Crystal record: Hg4CdS3Se2 (I4mm)

This crystal was modelled from Pb4CdS3Se2 (I4mm; itself made from PbS by substitution) by replacing Pb by Hg.

r2SCAN: meta-GGA DFT (our DFT code), gave the structure
HSE06: hybrid DFT (our DFT code), relaxed for itself

Computing times, on virtual CPUs of a shared AMD EPYC server
Method | k-points | One run
r2SCAN (our DFT code) | 8×8×8 | 2.5 min on 1 CPU
MS0 (VASP) | 8×8×8 | not given
r2SCAN+SOC (our DFT code) | 8×8×8 | 2.9 min on 4 CPUs
HSE06 (our DFT code) | 8×8×8 | 72 s on 16 CPUs
One run is the wall time to compute the 10-atom cell from scratch, at fixed geometry with those k-points, plus any analysis of its bands, orbitals and charges, which differs between methods.

A machine-learned potential finds that this structure, once disturbed, distorts and gains at least 95 meV per atom. The formation energy's elemental references include the S8 molecule. HSE06 tends to make a metal's bands too wide and its moments too large, so a GGA is often nearer to measurement. The density of states is a broadened average over interpolated bands, and can be 20% or more from the value at the Fermi level itself.

Property | Method and value
Formation energy (eV/atom) | r2SCAN gives −0.200, HSE06 gives −0.148
Volume per atom (Å³) | r2SCAN gives 21.98, HSE06 gives 21.90
Density of states at E_F (states/eV per atom) | r2SCAN gives 0.37, HSE06 gives 0.26
Highest phonon at Γ (cm⁻¹) | r2SCAN gives 244

It has no band gap in r2SCAN, and the states at the Fermi level are mainly S p and Se p. It has none in HSE06 either. Local-orbital vdW-DF-cx in the program SIESTA disagrees on the formation energy, giving −0.472 eV/atom.

At 0 K, r2SCAN finds no imaginary vibration at the zone centre, though the machine-learned potential SevenNet-0 finds it unstable, with imaginary vibration at the zone centre (down to 73i cm⁻¹).

{"space_group": "I4mm (No. 107)", "abc_angstrom": [3.972, 3.972, 27.869], "angles": [90, 90, 90], "sites": [["S", "2a", 0, 0, 0.2983], ["S", "2a", 0, 0, 0.7013], ["S", "2a", 0, 0, 0.1035], ["Se", "2a", 0, 0, 0.8972], ["Se", "2a", 0, 0, 0.4999], ["Cd", "2a", 0, 0, 0.3953], ["Hg", "2a", 0, 0, 0.0034], ["Hg", "2a", 0, 0, 0.797], ["Hg", "2a", 0, 0, 0.2], ["Hg", "2a", 0, 0, 0.604]]}